Relaxed structures: LiInSe2

In LiInSe2, every Se atom was replaced by S or Te. Each began in the structure of LiInSe2, and the atoms and the lattice relaxed within its symmetry.

LiInS2 (I-42d), relaxed in PBEsol (VASP):
{"group": "I-42d", "cell": {"a": 5.666, "c": 11.16}, "sites": [["In", "4b", 0, 0, 0.5], ["Li", "4a", 0, 0, 0], ["S", "8d", 0.2424, 0.25, 0.125]]}

LiInS2 (I-42d), held on the lattice of LiInSe2, relaxed in r2SCAN (VASP):
{"group": "I-42d", "cell": {"a": 5.987, "c": 11.732}, "sites": [["In", "4b", 0, 0, 0.5], ["Li", "4a", 0, 0, 0], ["S", "8d", 0.2361, 0.25, 0.625]]}

LiInS2 (I-42d), held on the lattice of LiInSe2, relaxed in PBEsol (VASP):
{"group": "I-42d", "cell": {"a": 5.95, "c": 11.681}, "sites": [["In", "4b", 0, 0, 0.5], ["Li", "4a", 0, 0, 0], ["S", "8d", 0.2377, 0.25, 0.625]]}
